Relaxed structures: MgSiP2

In MgSiP2, every Si atom was replaced by Ge or Sn. Each began in the structure of MgSiP2, and the atoms and the lattice relaxed within its symmetry.

MgGeP2 (I-42d), relaxed in PBE (VASP):
{"group": "I-42d", "cell": {"a": 5.796, "c": 10.733}, "sites": [["Ge", "4a", 0, 0, 0], ["Mg", "4b", 0, 0, 0.5], ["P", "8d", 0.2214, 0.25, 0.125]]}

MgGeP2 (I-42d), held on the lattice of MgSiP2, relaxed in PBE (VASP):
{"group": "I-42d", "cell": {"a": 5.746, "c": 10.251}, "sites": [["Ge", "4a", 0, 0, 0], ["Mg", "4b", 0, 0, 0.5], ["P", "8d", 0.2224, 0.25, 0.125]]}
